Trigonal Ge6SSe4Te from first principles

The starting structure is that of GeSe (Fm-3m), with 1/6 of the Se replaced by S and 1/6 of the Se replaced by Te in one ordered arrangement.

How was it computed?
r2SCAN: meta-GGA DFT (VASP), gave the structure
HSE06: hybrid DFT (VASP), at the r2SCAN geometry
PBEsol: plane-wave DFT (VASP), relaxed for itself

Computing times, on virtual CPUs of a shared Intel Xeon server
Method | k-points | One run
r2SCAN (VASP) | 7×7×1 | not given
r2SCAN (GPAW) | 7×7×1 | 4.6 min on 8 CPUs
PBEsol (VASP) | 7×7×1 | not given
rSCAN (GPAW) | 7×7×1 | 8 min on 6 CPUs
HSE06 (VASP) | 8×8×1 | not given
sX-LDA (VASP) | 4×4×1 | not given
One run is the wall time to compute the 12-atom cell from scratch, at fixed geometry with those k-points, plus any analysis of its bands, orbitals and charges, which differs between methods. HSE06 (VASP) takes its exact exchange from every second k-point along each axis.

The HSE06 k-mesh misses a band edge, which was reached by a step of 0.13 eV along the r2SCAN bands. Spin-orbit coupling is left out of the properties listed below, though the crystal holds Te. The formation energy's elemental references include the S8 molecule.

Where are the atoms?
The crystal is trigonal (P3m1). Its primitive cell in extended XYZ format, in Å:
12
Lattice="3.9396 0 0 -1.9698 3.4118 0 0 0 21.3464" pbc="T T T"
S 0 0 16.347
Ge 0 0 21.036
Ge 0 2.275 3.232
Ge 1.97 1.137 6.742
Ge 0 0 10.638
Ge 0 2.275 14.221
Ge 1.97 1.137 17.512
Se 1.97 1.137 1.91
Se 0 0 5.431
Se 1.97 1.137 12.892
Se 0 2.275 19.711
Te 0 2.275 9.08

What is known of its stability?
At 0 K, the machine-learned potential PET-OMat-S finds no imaginary vibration in a supercell of 48 atoms.

What does the calculation predict?
Property | Method and value
Band gap (eV) | r2SCAN gives 0.32, HSE06 gives 0.49, PBEsol gives 0.24
Formation energy (eV/atom) | r2SCAN gives −0.138, PBEsol gives −0.214
Volume per atom (Å³) | r2SCAN gives 23.91, PBEsol gives 22.21
Harmonic-mean electron mass (m_e) | r2SCAN gives 0.251

In r2SCAN the gap is indirect; the valence edge is mainly Ge s, Se p and Te p. MS-PBEl in the program VASP has no result, as its relaxation didn't settle in 14 steps.